Relaxed structures: InAl4N2As3

In InAl4N2As3, every In atom was replaced by Ga or Sb. Each began in the structure of InAl4N2As3, and the atoms and the lattice relaxed within its symmetry.

InAl4N2As3 (I-4m2), relaxed in MS-PBEl (VASP):
{"group": "I-4m2", "cell": {"a": 3.732, "c": 25.769}, "sites": [["Al", "4e", 0, 0, 0.1913], ["Al", "4e", 0, 0, 0.3731], ["As", "2c", 0, 0.5, 0.25], ["As", "4f", 0, 0.5, 0.068], ["In", "2a", 0, 0, 0], ["N", "4f", 0, 0.5, 0.6587]]}

GaAl4N2As3 (I-4m2), relaxed in r2SCAN (our DFT code):
{"group": "I-4m2", "cell": {"a": 3.666, "c": 25.07}, "sites": [["Al", "4e", 0, 0, 0.1897], ["Al", "4e", 0, 0, 0.3794], ["As", "2c", 0, 0.5, 0.25], ["As", "4f", 0, 0.5, 0.0598], ["Ga", "2a", 0, 0, 0], ["N", "4f", 0, 0.5, 0.6547]]}

GaAl4N2As3 (I-4m2), relaxed in PBEsol (our DFT code):
{"group": "I-4m2", "cell": {"a": 3.669, "c": 24.926}, "sites": [["Al", "4e", 0, 0, 0.1891], ["Al", "4e", 0, 0, 0.378], ["As", "2c", 0, 0.5, 0.25], ["As", "4f", 0, 0.5, 0.0602], ["Ga", "2a", 0, 0, 0], ["N", "4f", 0, 0.5, 0.6549]]}

GaAl4N2As3 (I-4m2), relaxed in MS-PBEl (VASP):
{"group": "I-4m2", "cell": {"a": 3.692, "c": 25.112}, "sites": [["Al", "4e", 0, 0, 0.1893], ["Al", "4e", 0, 0, 0.3787], ["As", "2c", 0, 0.5, 0.25], ["As", "4f", 0, 0.5, 0.06], ["Ga", "2a", 0, 0, 0], ["N", "4f", 0, 0.5, 0.6548]]}

GaAl4N2As3 (I-4m2), relaxed in HSE06 (our DFT code):
{"group": "I-4m2", "cell": {"a": 3.671, "c": 24.968}, "sites": [["Al", "4e", 0, 0, 0.1894], ["Al", "4e", 0, 0, 0.3787], ["As", "2c", 0, 0.5, 0.25], ["As", "4f", 0, 0.5, 0.0603], ["Ga", "2a", 0, 0, 0], ["N", "4f", 0, 0.5, 0.655]]}

SbAl4N2As3 (I-4m2), unstable to distortion according to a learned potential, relaxed in PBEsol (our DFT code):
{"group": "I-4m2", "cell": {"a": 3.299, "c": 32.327}, "sites": [["Al", "4e", 0, 0, 0.1958], ["Al", "4e", 0, 0, 0.3661], ["As", "2c", 0, 0.5, 0.25], ["As", "4f", 0, 0.5, 0.0777], ["N", "4f", 0, 0.5, 0.6663], ["Sb", "2a", 0, 0, 0]]}

SbAl4N2As3 (I-4m2), unstable to distortion according to a learned potential, relaxed in MS-PBEl (VASP):
{"group": "I-4m2", "cell": {"a": 3.332, "c": 32.295}, "sites": [["Al", "4e", 0, 0, 0.196], ["Al", "4e", 0, 0, 0.3657], ["As", "2c", 0, 0.5, 0.25], ["As", "4f", 0, 0.5, 0.0784], ["N", "4f", 0, 0.5, 0.6664], ["Sb", "2a", 0, 0, 0]]}

SbAl4N2As3 (I-4m2), unstable to distortion according to a learned potential, relaxed in HSE06 (our DFT code):
{"group": "I-4m2", "cell": {"a": 3.316, "c": 32.259}, "sites": [["Al", "4e", 0, 0, 0.1968], ["Al", "4e", 0, 0, 0.3653], ["As", "2c", 0, 0.5, 0.25], ["As", "4f", 0, 0.5, 0.0795], ["N", "4f", 0, 0.5, 0.667], ["Sb", "2a", 0, 0, 0]]}

GaAl4N2As3 (I-4m2), held on the lattice of InAl4N2As3, relaxed in r2SCAN (our DFT code):
{"group": "I-4m2", "cell": {"a": 3.709, "c": 25.708}, "sites": [["Al", "4e", 0, 0, 0.1903], ["Al", "4e", 0, 0, 0.3803], ["As", "2c", 0, 0.5, 0.25], ["As", "4f", 0, 0.5, 0.0594], ["Ga", "2a", 0, 0, 0], ["N", "4f", 0, 0.5, 0.6546]]}

GaAl4N2As3 (I-4m2), held on the lattice of InAl4N2As3, relaxed in PBEsol (our DFT code):
{"group": "I-4m2", "cell": {"a": 3.713, "c": 25.494}, "sites": [["Al", "4e", 0, 0, 0.1897], ["Al", "4e", 0, 0, 0.3788], ["As", "2c", 0, 0.5, 0.25], ["As", "4f", 0, 0.5, 0.0599], ["Ga", "2a", 0, 0, 0], ["N", "4f", 0, 0.5, 0.6548]]}

GaAl4N2As3 (I-4m2), held on the lattice of InAl4N2As3, relaxed in MS-PBEl (VASP):
{"group": "I-4m2", "cell": {"a": 3.732, "c": 25.767}, "sites": [["Al", "4e", 0, 0, 0.19], ["Al", "4e", 0, 0, 0.3796], ["As", "2c", 0, 0.5, 0.25], ["As", "4f", 0, 0.5, 0.0597], ["Ga", "2a", 0, 0, 0], ["N", "4f", 0, 0.5, 0.6547]]}

GaAl4N2As3 (I-4m2), held on the lattice of InAl4N2As3, relaxed in HSE06 (our DFT code):
{"group": "I-4m2", "cell": {"a": 3.721, "c": 25.453}, "sites": [["Al", "4e", 0, 0, 0.1899], ["Al", "4e", 0, 0, 0.3794], ["As", "2c", 0, 0.5, 0.25], ["As", "4f", 0, 0.5, 0.06], ["Ga", "2a", 0, 0, 0], ["N", "4f", 0, 0.5, 0.6549]]}
